Relaxed structures: AlNb2

One point defect at a time was put into AlNb2: Al vacancy; Al-on-Nb antisite (14-fold site); Al-on-Nb antisite (11-fold site). The perfect cell has 36 atoms. Its lattice was held, and the atoms relaxed.

A neutral Al vacancy in AlNb2 (P63/mmc), 36-atom cell, relaxed in PBEsol (VASP):
{"group": "P-62m", "cell": {"a": 8.025, "c": 10.842}, "sites": [["Al", "1b", 0, 0, 0.5], ["Al", "2c", "1/3", "2/3", 0], ["Al", "2d", "1/3", "2/3", 0.5], ["Al", "6i", 0, 0.3319, 0.2472], ["Nb", "2e", 0, 0, 0.2301], ["Nb", "3f", 0, 0.2404, 0], ["Nb", "3g", 0, 0.3357, 0.5], ["Nb", "4h", "1/3", "2/3", 0.2593], ["Nb", "6i", 0, 0.6622, 0.1294], ["Nb", "6i", 0, 0.6665, 0.3762]]}

A neutral Al-on-Nb antisite (14-fold site) in AlNb2 (P63/mmc), 36-atom cell, relaxed in PBEsol (VASP):
{"group": "P-31m", "cell": {"a": 8.025, "c": 10.842}, "sites": [["Al", "1a", 0, 0, 0], ["Al", "6k", 0, 0.3412, 0.6216], ["Al", "6k", 0, 0.3453, 0.1208], ["Nb", "1b", 0, 0, 0.5], ["Nb", "2c", "1/3", "2/3", 0], ["Nb", "2d", "1/3", "2/3", 0.5], ["Nb", "2e", 0, 0, 0.2479], ["Nb", "4h", "1/3", "2/3", 0.2499], ["Nb", "6k", 0, 0.3225, 0.8689], ["Nb", "6k", 0, 0.3234, 0.3701]]}

A neutral Al-on-Nb antisite (11-fold site) in AlNb2 (P63/mmc), 36-atom cell, relaxed in PBEsol (VASP):
{"group": "P-62m", "cell": {"a": 8.025, "c": 10.842}, "sites": [["Al", "1a", 0, 0, 0], ["Al", "2e", 0, 0, 0.2484], ["Al", "3f", 0, 0.3278, 0], ["Al", "3g", 0, 0.3335, 0.5], ["Al", "4h", "1/3", "2/3", 0.2494], ["Nb", "1b", 0, 0, 0.5], ["Nb", "2c", "1/3", "2/3", 0], ["Nb", "2d", "1/3", "2/3", 0.5], ["Nb", "6i", 0, 0.3372, 0.2523], ["Nb", "6i", 0, 0.6674, 0.3743], ["Nb", "6i", 0, 0.6699, 0.1249]]}
